Crystal record: LaLu3N4 (Pm-3m)

This crystal was modelled from LuN (Fm-3m) by replacing 25% of the Lu by La in an ordered pattern.

Method
VASP relaxed the cell in LDA, with PBE PAW potentials (N, La, Lu_3), a 520 eV cutoff, Gaussian smearing of 0.02 eV. A copy was also relaxed with the machine-learned potential PET-OMat-S+D3(BJ).

Computing times, on virtual CPUs of a shared server
Method | k-points | One run
LDA (VASP) | 6×6×6 | 91 s on 1 CPU
PET-OMat-S+D3(BJ) | n/a | under 1 s on 1 CPU
One run is the wall time to compute the 8-atom cell from scratch, at fixed geometry with those k-points, plus any analysis of its bands, orbitals and charges, which differs between methods.

A machine-learned potential finds that this structure, once disturbed, distorts and gains at least 14 meV per atom.

Structure
data_LaLu3N4
_symmetry_space_group_name_H-M 'Pm-3m'
_symmetry_Int_Tables_number 221
_cell_length_a 4.825
_cell_length_b 4.825
_cell_length_c 4.825
_cell_angle_alpha 90
_cell_angle_beta 90
_cell_angle_gamma 90
loop_
_atom_site_label
_atom_site_fract_x
_atom_site_fract_y
_atom_site_fract_z
N1 0.5 0.5 0.5
N2 0 0 0.5
La1 0 0 0
Lu1 0 0.5 0.5

La has 6 N at 2.41 Å; Lu has 6 N at 2.41 Å.

Properties
Property | Method and value
Formation energy (eV/atom) | LDA gives −1.949, PET-OMat-S+D3(BJ) gives −1.798
Volume per atom (Å³) | LDA gives 14.04, PET-OMat-S+D3(BJ) gives 14.48
Bulk modulus (GPa) | LDA gives 178, PET-OMat-S+D3(BJ) gives 168

It has no band gap in LDA.

Stability
At 0 K, LDA finds it unstable, with imaginary vibration at the zone centre (down to 309i cm⁻¹).